Relaxed structures: GeSi2O6

In GeSi2O6, one Ge atom in 4 was replaced by Al, In or Bi. All runs used one cell of 36 atoms, in which the atoms and the lattice relaxed.

Al substituting for Ge in GeSi2O6 (C2), 1 in 4, spin-polarized, relaxed in PBE (VASP):
36
Lattice="5.0196 5.589 0.014 -5.0196 5.589 0.014 0 -0.0802 8.8994" pbc="T T T"
Ge -2.647 5.589 0.014
Ge 2.385 5.589 0.014
O 3.404 4.294 0.621
O -1.626 4.32 0.662
O -3.704 6.275 1.226
O 1.351 6.222 1.277
O 0.305 3.056 1.921
O 0.306 8.595 1.876
Si -1.184 3.692 2.102
Si -1.169 9.263 2.087
Si 1.324 1.854 2.362
Si 1.333 7.434 2.378
O -2.209 2.504 2.549
O -2.195 8.061 2.52
O 3.854 4.823 3.207
O -1.191 4.876 3.23
O 0.828 1.215 3.761
O 0.868 6.831 3.823
Ge -0.143 5.549 4.464
Al 4.835 5.549 4.464
O 0.868 4.267 5.104
O 0.828 9.883 5.167
O -1.191 6.222 5.698
O 3.854 6.275 5.72
O -2.195 3.037 6.408
O -2.209 8.594 6.379
Si 1.333 3.663 6.55
Si 1.324 9.244 6.566
Si -1.169 1.835 6.84
Si -1.184 7.406 6.825
O 0.305 8.042 7.007
O 0.306 2.503 7.052
O -3.704 4.822 7.701
O 1.351 4.876 7.651
O -1.626 6.778 8.265
O 3.404 6.804 8.306

In substituting for Ge in GeSi2O6 (C2), 1 in 4, spin-polarized, relaxed in PBE (VASP):
36
Lattice="4.9868 5.6316 0.0126 -4.9868 5.6316 0.0126 0 -0.0832 9.066" pbc="T T T"
Ge -2.748 5.632 0.013
Ge 2.409 5.632 0.013
O 3.459 4.297 0.493
O -1.72 4.417 0.748
O -3.826 6.336 1.207
O 1.371 6.264 1.277
O 0.322 3.175 1.834
O 0.372 8.671 1.901
Si -1.137 9.288 1.966
Si -1.18 3.749 2.135
Si 1.289 1.929 2.282
O -2.134 8.031 2.27
Si 1.368 7.466 2.394
O -2.138 2.493 2.577
O 3.629 4.791 3.079
O -1.162 4.86 3.337
O 0.929 1.462 3.779
O 0.887 6.838 3.824
Ge -0.117 5.59 4.546
In 4.783 5.59 4.546
O 0.887 4.342 5.267
O 0.929 9.718 5.312
O -1.162 6.32 5.754
O 3.629 6.389 6.013
O -2.138 8.687 6.514
Si 1.368 3.714 6.697
O -2.134 3.149 6.821
Si 1.289 9.251 6.809
Si -1.18 7.431 6.956
Si -1.137 1.892 7.125
O 0.372 2.509 7.19
O 0.322 8.005 7.257
O 1.371 4.916 7.814
O -3.826 4.844 7.884
O -1.72 6.763 8.343
O 3.459 6.883 8.598

Bi substituting for Ge in GeSi2O6 (C2), 1 in 4, spin-polarized, relaxed in PBE (VASP):
36
Lattice="4.9754 5.6404 0.0044 -4.9754 5.6404 0.0044 0 -0.0964 9.0764" pbc="T T T"
Ge -2.767 5.64 0.004
Ge 2.409 5.64 0.004
O 3.453 4.294 0.455
O -1.739 4.427 0.748
O -3.852 6.32 1.214
O 1.358 6.282 1.26
O 0.329 3.181 1.809
O 0.387 8.712 1.926
Si -1.143 9.282 1.91
Si -1.172 3.753 2.122
Si 1.303 1.939 2.248
O -2.108 8.007 2.199
Si 1.37 7.476 2.384
O -2.117 2.486 2.575
O 3.536 4.799 3.023
O -1.15 4.856 3.335
O 0.988 1.517 3.792
O 0.898 6.839 3.814
Ge -0.107 5.592 4.543
Bi 4.759 5.592 4.543
O 0.898 4.345 5.271
O 0.988 9.667 5.293
O -1.15 6.329 5.75
O 3.536 6.385 6.062
O -2.117 8.698 6.51
Si 1.37 3.708 6.701
Si 1.303 9.245 6.837
O -2.108 3.178 6.886
Si -1.172 7.431 6.963
Si -1.143 1.903 7.175
O 0.387 2.472 7.159
O 0.329 8.003 7.276
O 1.358 4.902 7.825
O -3.852 4.865 7.871
O -1.739 6.757 8.337
O 3.453 6.89 8.63
